Relaxed structures: LiYSSe

In LiYSSe, every Li atom was replaced by Na or K. Each began in the structure of LiYSSe, and the atoms and the lattice relaxed within its symmetry.

LiYSSe (R3m), relaxed in PBEsol (VASP):
{"group": "R3m", "cell": {"a": 3.937, "c": 18.678}, "sites": [["Li", "3a", 0, 0, 0.0006], ["S", "3a", 0, 0, 0.7492], ["Se", "3a", 0, 0, 0.2517], ["Y", "3a", 0, 0, 0.495]]}

LiYSSe (R3m), relaxed in WC (GPAW):
{"group": "R3m", "cell": {"a": 3.939, "c": 18.712}, "sites": [["Li", "3a", 0, 0, 0.9992], ["S", "3a", 0, 0, 0.2506], ["Se", "3a", 0, 0, 0.7487], ["Y", "3a", 0, 0, 0.505]]}

LiYSSe (R3m), relaxed in MS1 (VASP):
{"group": "R3m", "cell": {"a": 3.99, "c": 19.043}, "sites": [["Li", "3a", 0, 0, 0.0001], ["S", "3a", 0, 0, 0.2496], ["Se", "3a", 0, 0, 0.749], ["Y", "3a", 0, 0, 0.5047]]}

NaYSSe (R3m), relaxed in WC (GPAW):
{"group": "R3m", "cell": {"a": 4.007, "c": 20.262}, "sites": [["Na", "3a", 0, 0, 0.0016], ["S", "3a", 0, 0, 0.757], ["Se", "3a", 0, 0, 0.2427], ["Y", "3a", 0, 0, 0.4953]]}

KYSSe (R3m), relaxed in PBEsol (VASP):
{"group": "R3m", "cell": {"a": 4.068, "c": 22.235}, "sites": [["K", "3a", 0, 0, 0.0013], ["S", "3a", 0, 0, 0.7648], ["Se", "3a", 0, 0, 0.2347], ["Y", "3a", 0, 0, 0.4957]]}

KYSSe (R3m), relaxed in WC (GPAW):
{"group": "R3m", "cell": {"a": 4.063, "c": 22.203}, "sites": [["K", "3a", 0, 0, 0.0014], ["S", "3a", 0, 0, 0.7647], ["Se", "3a", 0, 0, 0.2348], ["Y", "3a", 0, 0, 0.4957]]}

KYSSe (R3m), relaxed in MS1 (VASP):
{"group": "R3m", "cell": {"a": 4.14, "c": 22.595}, "sites": [["K", "3a", 0, 0, 0.9987], ["S", "3a", 0, 0, 0.2346], ["Se", "3a", 0, 0, 0.766], ["Y", "3a", 0, 0, 0.5041]]}
